K4IrS4 (C2/m)

K4IrS4 was derived from Cs4IrO4 (C2/m) by replacing O by S, then replacing Cs by K.

Our DFT code relaxed the cell in PBEsol, with our DFT code's soft PAW datasets, plane waves to 420 eV, Gaussian smearing of 0.1 eV. That geometry also served for PBEsol+SOC (VASP). A copy was also relaxed with the machine-learned potential MACE-MPA-0.

Computing times, on virtual CPUs of a shared AMD EPYC server
Method | k-points | One run
PBEsol (our DFT code) | 5×5×4 | 54 s on 1 CPU
PBEsol+SOC (VASP) | 5×5×4 | not given
r2SCAN (our DFT code) | 5×5×4 | 54 s on 1 CPU
TASK (VASP) | 5×5×4 | not given
HSE06 (our DFT code) | 5×5×4 | 77 s on 6 CPUs
MACE-MPA-0 | n/a | under 1 s on 1 CPU
One run is the wall time to compute the 9-atom cell from scratch, at fixed geometry with those k-points, plus any analysis of its bands, orbitals and charges, which differs between methods.

The formation energy's elemental references include the S8 molecule. Bulk K4IrS4 was computed with parallel spins. At its relaxed geometry under PBEsol, the lower of two antiparallel starts ends about 15 meV per magnetic atom lower, so the moment, gap and stability given are not the ground state's.

Property | Method and value
Formation energy (eV/atom) | PBEsol gives −0.742, MACE-MPA-0 gives −0.775
Spin moment per atom (μB) | PBEsol gives 0.33, PBEsol+SOC gives 0.30
Volume per atom (Å³) | PBEsol gives 28.02, MACE-MPA-0 gives 29.72
Bulk modulus (GPa) | PBEsol gives 21, MACE-MPA-0 gives 19

It has no band gap in PBEsol, and the states at the Fermi level are mainly S p and Ir d. TASK in the program VASP disagrees on the band gap, giving 0.25 eV.

At 0 K, PBEsol finds no imaginary vibration at the zone centre.

The crystal is monoclinic (C2/m). Its primitive cell in extended XYZ format, in Å:
9
Lattice="4.9693 -3.703 0.0457 4.9693 3.703 0.0457 -1.1787 0 6.8424" pbc="T T T"
S 5.661 -2.091 1.526
S 3.098 2.091 5.408
S 3.098 -2.091 5.408
S 5.661 2.091 1.526
K 1.029 0 4.203
K 7.731 0 2.731
K 3.417 0 0.916
K 5.343 0 6.017
Ir 0 0 0